Relaxed structures: In4Ga3AlN8

In In4Ga3AlN8, one In atom in 8 (site 2 of 4) was replaced by Cd or Pb. All runs used one cell of 32 atoms, in which the atoms and the lattice relaxed.

Cd substituting for In (site 2 of 4) in In4Ga3AlN8 (Cm), 1 in 8, spin-polarized, relaxed in PBEsol:
32
Lattice="-6.1564 1.6549 -0.0085 0.0029 6.6306 0.0013 -0.6696 -1.6599 -10.3458" pbc="T T T"
N -3.404 1.65 -9.57
N -3.43 4.964 -9.588
N -6.586 1.691 -9.378
N -6.585 4.938 -9.376
In -1.559 1.657 -8.568
Cd -1.553 4.974 -8.509
In -4.889 1.649 -8.091
In -4.875 4.976 -8.088
N -4.751 3.311 -6.773
N -4.752 6.629 -6.762
N -1.874 1.656 -6.381
N -1.893 4.972 -6.279
Ga -2.951 -0.011 -5.921
Ga -2.949 3.324 -5.925
Al -6.232 3.311 -5.573
Al -6.248 6.628 -5.566
N -6.077 1.659 -4.6
N -6.071 4.965 -4.605
N -3.428 3.304 -4.014
N -3.43 6.637 -4.009
Ga -4.414 1.658 -3.538
Ga -4.403 4.968 -3.55
In -1.475 -0.003 -3.113
In -1.469 3.314 -3.119
N -1.261 1.658 -1.83
N -1.258 4.968 -1.828
N -4.79 1.658 -1.587
N -4.78 4.968 -1.607
Ga -5.702 3.318 -0.963
Ga -5.695 6.624 -0.963
In -2.911 1.649 -0.514
In -2.915 4.97 -0.514

Pb substituting for In (site 2 of 4) in In4Ga3AlN8 (Cm), 1 in 8, relaxed in PBEsol:
32
Lattice="-6.1878 1.6724 -0.0141 -0.0007 6.687 0.0005 -0.6808 -1.6724 -10.3526" pbc="T T T"
N -3.419 1.668 -9.584
N -3.482 5.016 -9.629
N -6.607 1.73 -9.396
N -6.61 4.959 -9.394
In -1.569 1.67 -8.578
Pb -1.559 5.016 -8.578
In -4.89 1.675 -8.095
In -4.906 5.012 -8.084
N -4.775 3.341 -6.774
N -4.787 6.69 -6.774
N -1.889 1.671 -6.377
N -1.916 5.017 -6.222
Ga -2.986 0.012 -5.907
Ga -2.981 3.332 -5.907
Al -6.264 3.341 -5.576
Al -6.259 6.69 -5.543
N -6.109 1.681 -4.603
N -6.1 5.007 -4.614
N -3.451 3.33 -4.004
N -3.464 6.701 -4.004
Ga -4.427 5.01 -3.56
Ga -4.444 1.678 -3.535
In -1.491 -0.003 -3.111
In -1.478 3.346 -3.12
N -1.281 1.674 -1.839
N -1.271 5.013 -1.833
N -4.833 1.677 -1.591
N -4.813 5.011 -1.621
Ga -5.739 3.357 -1.005
Ga -5.724 6.674 -1.002
In -2.95 1.691 -0.535
In -2.947 4.995 -0.532
